LuMnCo (Imma)

LuMnCo was modelled from ScMnCo (Imma; itself made from ScFe2 by substitution) by replacing Sc by Lu.

Method
PBEsol: plane-wave DFT, gave the structure
SevenNet-0: machine-learned potential, relaxed for itself

Computing times, on virtual CPUs of a shared Intel Xeon (Granite Rapids) server
Method | k-points | One run
PBEsol | 11×11×11 | 89 s on 8 CPUs
SevenNet-0 | n/a | under 1 s on 1 CPU
One run is the wall time to compute the 6-atom cell from scratch, at fixed geometry with those k-points, plus any analysis of its bands, orbitals and charges, which differs between methods.

The density of states is a broadened average over interpolated bands, and can be 20% or more from the value at the Fermi level itself. The formation energy's elemental references include antiferromagnetic fcc Mn. Bulk LuMnCo was computed with parallel spins. At its relaxed geometry under PBEsol, the lower of two antiparallel starts ends about 50 meV per magnetic atom lower, so the moment, gap and stability given are not the ground state's.

Structure
The crystal is orthorhombic, Imma (No. 74), with a = 4.630 Å, b = 5.136 Å, c = 7.143 Å. Its sites are Lu 4e (0, 1/4, 0.120); Mn 4d (1/4, 1/4, 3/4); Co 4b (0, 0, 1/2).

Properties
Property | PBEsol | SevenNet-0
Formation energy (eV/atom) | −0.168 | −0.182
Spin moment per atom (μB) | 0.45 | n/a
Volume per atom (Å³) | 14.15 | 15.10
Bulk modulus (GPa) | n/a | 84
Density of states at E_F (states/eV per atom) | 0.97 | n/a

It has no band gap in PBEsol, and the states at the Fermi level are mainly Mn d and Co d.

Stability
At 0 K, SevenNet-0 finds it unstable, with imaginary vibration at the zone centre (down to 27i cm⁻¹).